MgZn3Se3Te (Imm2)

MgZn3Se3Te was built from CdZn3Se3Te (R3m; itself made from CdZn3Se4 by substitution) by rearranging the Se and Te atoms into a pattern of space group Imm2, then replacing Cd by Mg.

How was it computed?
HSE06: hybrid DFT (VASP), gave the structure
G0W0@r2SCAN: many-body GW (VASP), at the HSE06 geometry

Computing times, on virtual CPUs of a shared Intel Xeon server
Method | k-points | One run
HSE06 (VASP) | 2×2×2 | 5.4 min on 12 CPUs
r2SCAN (VASP) | 4×4×4 | 5.5 min on 12 CPUs
G0W0@r2SCAN (VASP) | 2×2×2 | 23 min on 16 CPUs
One run is the wall time to compute the 16-atom cell from scratch, at fixed geometry with those k-points, plus any analysis of its bands, orbitals and charges, which differs between methods. Semilocal runs correct the energies, forces and stresses of HSE06 (VASP) for a coarse k-mesh, and a single run's time leaves them out.

The G0W0@r2SCAN gap is rough, as its basis and k-mesh aren't fully converged. Spin-orbit coupling is left out of the properties listed below, though the crystal holds Te. The HSE06 k-mesh is coarse, which can put its gap about 0.05 eV off.

Where are the atoms?
The crystal is orthorhombic (Imm2). Its primitive cell in POSCAR format:
MgZn3Se3Te
1.0
4.1326 -2.3991 6.7855
-4.1805 -2.403 6.7717
0.0092 -4.8088 -6.7811
Zn Se Te Mg
6 6 2 2
Direct
0.4789 0.0128 0.9872
0.9905 0.5013 0.4987
0.9935 0.0088 0.509
0.4902 0.491 0.9912
0.9935 0.491 0.9912
0.4902 0.0088 0.509
0.3611 0.8853 0.6242
0.859 0.3927 0.1273
0.3611 0.3758 0.1147
0.859 0.8727 0.6073
0.8719 0.3751 0.6249
0.3612 0.3751 0.6249
0.3675 0.8764 0.1236
0.8631 0.8764 0.1236
0.9701 0.0216 0.9784
0.4891 0.5026 0.4974

What does the calculation predict?
Band gap (eV): HSE06 gives 1.90, G0W0@r2SCAN gives 2.24
Formation energy (eV/atom): HSE06 gives −0.905
Volume per atom (Å³): HSE06 gives 25.40

In HSE06 the gap is direct; the valence edge is mainly Te p; the conduction edge is mainly Zn s and Se s. PBEsol in the program VASP disagrees on the band gap, giving 0.87 eV.

What is known of its stability?
At 0 K, the machine-learned potential PET-OMAD-S finds no imaginary vibration at the zone centre.